Relaxed structures: ScRh3B

One point defect at a time was put into ScRh3B: Sc vacancy; Rh-on-Sc antisite; Sc-on-Rh antisite. The perfect cell has 40 atoms. Its lattice was held, and the atoms relaxed.

ScRh3B (Pm-3m), relaxed in PBE (GPAW):
{"group": "Pm-3m", "cell": {"a": 4.126}, "sites": [["B", "1b", 0.5, 0.5, 0.5], ["Rh", "3c", 0, 0.5, 0.5], ["Sc", "1a", 0, 0, 0]]}

A neutral Sc vacancy in ScRh3B (Pm-3m), 40-atom cell, relaxed in PBE (GPAW):
{"group": "Pm-3m", "cell": {"a": 8.251}, "sites": [["B", "8g", 0.2485, 0.2485, 0.2485], ["Rh", "12i", 0, 0.2529, 0.2529], ["Rh", "12j", 0.251, 0.251, 0.5], ["Sc", "1b", 0.5, 0.5, 0.5], ["Sc", "3c", 0, 0.5, 0.5], ["Sc", "3d", 0, 0, 0.5]]}

A neutral Rh-on-Sc antisite in ScRh3B (Pm-3m), 40-atom cell, relaxed in PBE (GPAW):
{"group": "Pm-3m", "cell": {"a": 8.251}, "sites": [["B", "8g", 0.2508, 0.2508, 0.2508], ["Rh", "1a", 0, 0, 0], ["Rh", "12i", 0, 0.2446, 0.2446], ["Rh", "12j", 0.2491, 0.2491, 0.5], ["Sc", "1b", 0.5, 0.5, 0.5], ["Sc", "3c", 0, 0.5, 0.5], ["Sc", "3d", 0, 0, 0.5]]}

A neutral Sc-on-Rh antisite in ScRh3B (Pm-3m), 40-atom cell, relaxed in PBE (GPAW):
{"group": "P4/mmm", "cell": {"a": 8.251, "c": 8.251}, "sites": [["B", "2g", 0, 0, 0.2661], ["B", "2h", 0.5, 0.5, 0.2514], ["B", "4i", 0, 0.5, 0.2505], ["Rh", "1b", 0, 0, 0.5], ["Rh", "1c", 0.5, 0.5, 0], ["Rh", "1d", 0.5, 0.5, 0.5], ["Rh", "2e", 0, 0.5, 0.5], ["Rh", "2f", 0, 0.5, 0], ["Rh", "8s", 0, 0.2474, 0.244], ["Rh", "8t", 0.249, 0.5, 0.2519], ["Sc", "1a", 0, 0, 0], ["Sc", "4j", 0.2638, 0.2638, 0], ["Sc", "4k", 0.2502, 0.2502, 0.5]]}
